YCoFeO4 (P-1)

The starting structure is that of YFe2O4 (P21/m), with the Fe on one of its sites replaced by Co.

Method
VASP relaxed the atoms and the lattice in PBE+U, with PBE PAW potentials (O, Fe_pv, Co, Y_sv), a 520 eV cutoff, Gaussian smearing of 0.05 eV, U = 5.3 eV on Fe d, U = 3.32 eV on Co d and 4×3×3 k-points along the computed cell's own vectors. r2SCAN was run once at that geometry, with no U, from the same starting spins. The spins are collinear and spin–orbit coupling is left out, so no moment has an orbital part. An atom's moment is the part within a sphere round it, so the atoms' moments needn't add up to the cell's. In a test, such moments on V to Ni lay typically 0.2 to 0.4 μB from measured ordered moments. In a test, a search of spin orders like the one below ended with antiparallel spins for three in four known antiferromagnets, and with parallel ones for seven in eight ferromagnets.

Computing times, on virtual CPUs of a shared server
Method | k-points | Work | Runs | Total CPU time
PBE+U (VASP) | 4×3×3 | 1 cell of 28 atoms, relaxed | 17 | 30 h
r2SCAN (VASP) | 4×3×3 | 1 cell of 28 atoms, fixed geometry | 1 | 3.1 h
A total includes any relaxation, mostly from another method's geometry, and further runs for band edges, spin states, other properties or references, whose cells and meshes can differ.

The relaxed crystal lies within 0.1 Å of the higher symmetry P21/m. In a test of crystals so near a higher symmetry, about one in twenty had stopped over 1 meV per atom short of its minimum. The PBE+U formation energy is against the pure elements, each relaxed by the same method but with no U on Fe or Co. It includes the fitted corrections of Wang et al. (2021) that the Materials Project uses: −0.687 eV for each O, −2.256 eV for each Fe and −1.638 eV for each Co. In a test on known compounds, such values lay typically 0.05 eV per atom from measured enthalpies, and over 0.18 in one case of ten. It doesn't show whether the crystal is stable against other compounds.

Structure
The crystal is triclinic (P-1). Its 28-atom cell in fractional coordinates:
a, b, c = 6.062, 7.02, 8.654 Å; α, β, γ = 89.99°, 103.53°, 90.01°
O 0.3992 0.1246 0.8856
O 0.8676 0.3731 0.8898
O 0.1324 0.1269 0.1102
O 0.6008 0.3754 0.1144
O 0.5413 0.1251 0.372
O 0.042 0.3749 0.3768
O 0.958 0.1251 0.6232
O 0.4587 0.3749 0.628
O 0.3992 0.6246 0.8856
O 0.8676 0.8731 0.8898
O 0.1324 0.6269 0.1102
O 0.6008 0.8754 0.1144
O 0.5413 0.6251 0.372
O 0.042 0.8749 0.3768
O 0.958 0.6251 0.6232
O 0.4587 0.8749 0.628
Fe 0.4569 0.1261 0.1397
Fe 0.5431 0.3739 0.8603
Fe 0.4569 0.6261 0.1397
Fe 0.5431 0.8739 0.8603
Co 0.9688 0.3738 0.1429
Co 0.0312 0.1262 0.8571
Co 0.9688 0.8738 0.1429
Co 0.0312 0.6262 0.8571
Y 0.2464 0.1249 0.4978
Y 0.7536 0.3751 0.5022
Y 0.2464 0.6249 0.4978
Y 0.7536 0.8751 0.5022

Spin moments in μB, in the same order of atoms:
PBE+U: 0.03 0.11 0.11 0.03 0.10 −0.04 −0.04 0.10 −0.03 −0.11 −0.11 −0.03 −0.10 0.04 0.04 −0.10 4.23 4.23 −4.23 −4.23 −2.68 −2.68 2.68 2.68 0.00 0.00 0.00 0.00
r2SCAN: 0.03 0.14 0.14 0.03 0.12 −0.05 −0.05 0.12 −0.03 −0.14 −0.14 −0.03 −0.12 0.05 0.05 −0.12 4.00 4.00 −4.00 −4.00 −2.62 −2.62 2.62 2.62 0.00 0.00 0.00 0.00

Results
Net spin moment of the 28-atom cell: PBE+U gives 0.00 μB, r2SCAN gives 0.00 μB
Formation energy: PBE+U gives −2.414 eV/atom
Volume: PBE+U gives 12.79 Å³ per atom

In PBE+U the state given has antiparallel spins that cancel, and a gap at the computed k-points. Its spins started with sizes of 5 μB on Fe and 4 μB on Co. The cell was doubled to hold this order. The crystal was first relaxed from a start with parallel spins, and two other patterns of signs were then tried at that geometry. The lower lay 74 meV per atom of Co or Fe below the first state, so it was relaxed in its turn and is the one given. The first had parallel spins, with a net moment of 32.00 μB for this cell. An order that wasn't tried may lie lower. The relaxation kept the symmetry of the atoms and their starting spins. Any distortions of under 0.02 Å were then averaged out. The crystal started in the space group P21/m and ended in P-1. That change may belong to this one state at 0 K, and need not be seen in a sample.